Relaxed structures: CaRh2P2

In CaRh2P2, one Rh atom in 10 was replaced by Pt or Au. All runs used one cell of 25 atoms, in which the atoms and the lattice relaxed.

CaRh2P2 (I4/mmm), relaxed in r2SCAN (VASP):
{"group": "I4/mmm", "cell": {"a": 4.014, "c": 9.671}, "sites": [["Ca", "2a", 0, 0, 0], ["P", "4e", 0, 0, 0.3844], ["Rh", "4d", 0, 0.5, 0.25]]}

Pt substituting for Rh in CaRh2P2 (I4/mmm), 1 in 10, relaxed in r2SCAN (VASP):
{"group": "I-4", "cell": {"a": 8.997, "c": 9.676}, "sites": [["Ca", "2d", 0, 0.5, 0.75], ["Ca", "8g", 0.0992, 0.1991, 0.25], ["P", "4f", 0, 0.5, 0.1339], ["P", "8g", 0.1003, 0.2002, 0.6338], ["P", "8g", 0.1026, 0.2052, 0.8616], ["Pt", "2a", 0, 0, 0], ["Rh", "2b", 0, 0, 0.5], ["Rh", "8g", 0.0997, 0.6996, 0.0005], ["Rh", "8g", 0.0999, 0.7, 0.4993]]}

Pt substituting for Rh in CaRh2P2 (I4/mmm), 1 in 10, relaxed in PBEsol (Quantum ESPRESSO):
{"group": "I-4", "cell": {"a": 8.927, "c": 9.647}, "sites": [["Ca", "2d", 0, 0.5, 0.75], ["Ca", "8g", 0.0993, 0.1991, 0.2501], ["P", "4f", 0, 0.5, 0.134], ["P", "8g", 0.1003, 0.2003, 0.6333], ["P", "8g", 0.1026, 0.2053, 0.8621], ["Pt", "2a", 0, 0, 0], ["Rh", "2b", 0, 0, 0.5], ["Rh", "8g", 0.0996, 0.7003, 0.0006], ["Rh", "8g", 0.0996, 0.7, 0.4992]]}

Au substituting for Rh in CaRh2P2 (I4/mmm), 1 in 10, relaxed in r2SCAN (VASP):
{"group": "I-4", "cell": {"a": 9.029, "c": 9.713}, "sites": [["Au", "2a", 0, 0, 0], ["Ca", "2d", 0, 0.5, 0.75], ["Ca", "8g", 0.0983, 0.1983, 0.2509], ["P", "4f", 0, 0.5, 0.133], ["P", "8g", 0.1006, 0.2018, 0.6311], ["P", "8g", 0.1057, 0.2109, 0.8567], ["Rh", "2b", 0, 0, 0.5], ["Rh", "8g", 0.0988, 0.6973, 0.0015], ["Rh", "8g", 0.1015, 0.7012, 0.4985]]}

Au substituting for Rh in CaRh2P2 (I4/mmm), 1 in 10, relaxed in PBEsol (Quantum ESPRESSO):
{"group": "I-4", "cell": {"a": 8.958, "c": 9.675}, "sites": [["Au", "2a", 0, 0, 0], ["Ca", "2d", 0, 0.5, 0.75], ["Ca", "8g", 0.0985, 0.1983, 0.251], ["P", "4f", 0, 0.5, 0.1333], ["P", "8g", 0.1003, 0.2017, 0.6311], ["P", "8g", 0.1056, 0.2108, 0.8579], ["Rh", "2b", 0, 0, 0.5], ["Rh", "8g", 0.0988, 0.6983, 0.0014], ["Rh", "8g", 0.101, 0.7011, 0.4982]]}
